Relaxed structures: ZrSeTe

One point defect at a time was put into ZrSeTe: Se vacancy; Te-on-Se antisite; Zr vacancy (next to 6 Se). The perfect cell has 24 atoms. Its lattice was held, and the atoms relaxed.

A neutral Se vacancy in ZrSeTe (P-6m2), 24-atom cell, relaxed in PBE+D3(BJ) (VASP):
{"group": "P3m1", "cell": {"a": 7.494, "c": 13.16}, "sites": [["Se", "1a", 0, 0, 0.949], ["Se", "3d", 0.0058, 0.5029, 0.8656], ["Se", "3d", 0.0078, 0.5039, 0.1272], ["Te", "1b", "1/3", "2/3", 0.3525], ["Te", "1b", "1/3", "2/3", 0.6409], ["Te", "3d", 0.3324, 0.1662, 0.352], ["Te", "3d", 0.3334, 0.1667, 0.6418], ["Zr", "1a", 0, 0, 0.4981], ["Zr", "1b", "1/3", "2/3", 0.9968], ["Zr", "3d", 0.3843, 0.1922, 0.9958], ["Zr", "3d", 0.5001, 0.0003, 0.4965]]}

A neutral Te-on-Se antisite in ZrSeTe (P-6m2), 24-atom cell, relaxed in PBE+D3(BJ) (VASP):
{"group": "P3m1", "cell": {"a": 7.494, "c": 13.16}, "sites": [["Se", "1a", 0, 0, 0.8726], ["Se", "3d", 0.0083, 0.5042, 0.8712], ["Se", "3d", 0.5037, 0.0073, 0.1241], ["Te", "1a", 0, 0, 0.1371], ["Te", "1b", "1/3", "2/3", 0.3564], ["Te", "1b", "1/3", "2/3", 0.6466], ["Te", "3d", 0.333, 0.1665, 0.3574], ["Te", "3d", 0.3342, 0.1671, 0.6464], ["Zr", "1a", 0, 0, 0.504], ["Zr", "1b", "1/3", "2/3", 0.0092], ["Zr", "3d", 0.0004, 0.5002, 0.501], ["Zr", "3d", 0.339, 0.1695, 0.9912]]}
